Relaxed structures: FeCoB2

Films of FeCoB2 with (010) faces were cut to different thicknesses. Each has the bulk's composition, and bare surfaces. Indices refer to the conventional cell of the ordered crystal (Pmc21). The in-plane lattice was held at the bulk's, and all atoms relaxed.

FeCoB2 (Pmc21), spin-polarized, relaxed in PBEsol (GPAW):
{"group": "Pmc2_1", "cell": {"a": 3.007, "b": 3.918, "c": 5.216}, "sites": [["B", "2a", 0, 0.3669, 0.0348], ["B", "2b", 0.5, 0.121, 0.9646], ["Co", "2a", 0, 0.1278, 0.6782], ["Fe", "2b", 0.5, 0.3773, 0.3223]]}

The (010) surface of FeCoB2 (Pmc21), 3.9 Å film, spin-polarized, relaxed in PBEsol (GPAW):
8
Lattice="5.2162 0 0 0 3.0069 0 0 0 15.9544" pbc="T T F"
B 2.326 0 6.585
Fe 0.909 1.503 6.634
B 2.977 1.503 6.998
Co 4.221 0 7.437
Co 1.613 0 8.517
B 0.369 1.503 8.956
Fe 3.517 1.503 9.32
B 4.934 0 9.369

The (010) surface of FeCoB2 (Pmc21), 7.8 Å film, spin-polarized, relaxed in PBEsol (GPAW):
16
Lattice="5.2162 0 0 0 3.0069 0 0 0 19.8636" pbc="T T F"
Fe 1.034 1.503 6.545
B 2.446 0 6.622
B 2.984 1.503 7.206
Co 4.335 0 7.447
Co 1.541 0 8.485
B 0.141 1.503 8.495
B 4.929 0 9.441
Fe 3.455 1.503 9.401
B 2.321 0 10.423
Fe 0.847 1.503 10.463
Co 4.149 0 11.379
B 2.749 1.503 11.368
Co 1.727 0 12.416
B 0.376 1.503 12.658
B 5.054 0 13.241
Fe 3.642 1.503 13.319

The (010) surface of FeCoB2 (Pmc21), 11.7 Å film, spin-polarized, relaxed in PBEsol (GPAW):
24
Lattice="5.2162 0 0 0 3.0069 0 0 0 23.7729" pbc="T T F"
Fe 1.059 1.503 6.539
B 2.47 0 6.626
B 2.982 1.503 7.258
Co 4.358 0 7.435
Co 1.581 0 8.482
B 0.16 1.503 8.47
B 4.958 0 9.425
Fe 3.484 1.503 9.416
B 2.377 0 10.437
Fe 0.885 1.503 10.42
Co 4.232 0 11.391
B 2.75 1.503 11.396
Co 1.624 0 12.382
B 0.142 1.503 12.377
B 4.986 0 13.336
Fe 3.493 1.503 13.353
B 2.35 0 14.348
Fe 0.875 1.503 14.357
Co 4.189 0 15.29
B 2.769 1.503 15.302
Co 1.75 0 16.338
B 0.374 1.503 16.515
B 5.078 0 17.147
Fe 3.667 1.503 17.234
